Triclinic Ca2SiGe3O10 from first principles

Ca2SiGe3O10 was modelled from CaGe2O5 (C2/c) by replacing 25% of the Ge by Si in an ordered pattern.

Method
We optimised the atoms and lattice with plane-wave r2SCAN in our DFT code, keeping the symmetry. We then ran the hybrid HSE06 (our DFT code) on the result. For comparison we relaxed it with PBEsol (our DFT code).

Computing times, on virtual CPUs of a shared AMD EPYC server
Method | k-points | One run
r2SCAN (our DFT code) | 5×5×4 | 2 min on 1 CPU
PBEsol (our DFT code) | 5×5×4 | 72 s on 1 CPU
TM (VASP) | 5×5×4 | not given
r2SCAN+rVV10 (our DFT code) | 5×5×4 | 68 s on 1 CPU
HISS (our DFT code) | 3×3×2 | 79 s on 1 CPU
HSE06 (our DFT code) | 3×3×2 | 61 s on 1 CPU
HSE06+BSE (VASP) | 4×4×4 | not given
One run is the wall time to compute the 16-atom cell from scratch, at fixed geometry with those k-points, plus any analysis of its bands, orbitals and charges, which differs between methods. The time of a method with +BSE in its name includes its semilocal bands and screening, but not the run whose gap it borrows.

Structure
The crystal is triclinic (P-1). Its primitive cell in fractional coordinates:
a, b, c = 5.381, 5.447, 6.775 Å; α, β, γ = 105.22°, 101.67°, 106.67°
O 0.946 0.0716 0.7489
O 0.054 0.9284 0.2511
O 0.9242 0.3192 0.1137
O 0.0758 0.6808 0.8863
O 0.7155 0.1157 0.4179
O 0.2845 0.8843 0.5821
O 0.75 0.6573 0.4256
O 0.25 0.3427 0.5744
O 0.3824 0.2355 0.0726
O 0.6176 0.7645 0.9274
Ca 0.6578 0.3116 0.7699
Ca 0.3422 0.6884 0.2301
Si 0 0 0.5
Ge 0 0 0
Ge 0.3028 0.6727 0.7348
Ge 0.6972 0.3273 0.2652

Properties
Property | r2SCAN | HSE06 | PBEsol
Band gap (eV) | 3.74 | 4.90 | 2.93
Formation energy (eV/atom) | −2.465 | n/a | −2.349
Volume per atom (Å³) | 10.94 | n/a | 10.95
Mean static permittivity | 11.0 | n/a | 11.8
Bulk modulus (GPa) | n/a | n/a | 135
Harmonic-mean electron mass (m_e) | 0.373 | n/a | 0.356

In r2SCAN the gap is nearly direct; the valence edge is mainly O p; the conduction edge is mainly Ge s and O s. The force field rigid-ion Morse disagrees on the bulk modulus, giving 93 GPa. Excitons were added by the Bethe-Salpeter equation (HSE06+BSE, in VASP), on PBEsol bands moved rigidly to the gap of HSE06. The equation's k-mesh and limited bands can put its refractive index 5% off, or 10% near the absorption edge. HSE06's gap is often 1 to 3 eV too narrow in a wide-gap crystal, and about 1 eV in a thin film, which puts the excitons too low by as much, and an index up to 15% too high. In HSE06+BSE, the mean refractive index at 589 nm is 1.94.

Stability
At 0 K, r2SCAN finds no imaginary vibration at the zone centre. Its r2SCAN energy of mixing from CaGe2O5 and CaSi2O5 in the C2/c structure is +27 meV/atom.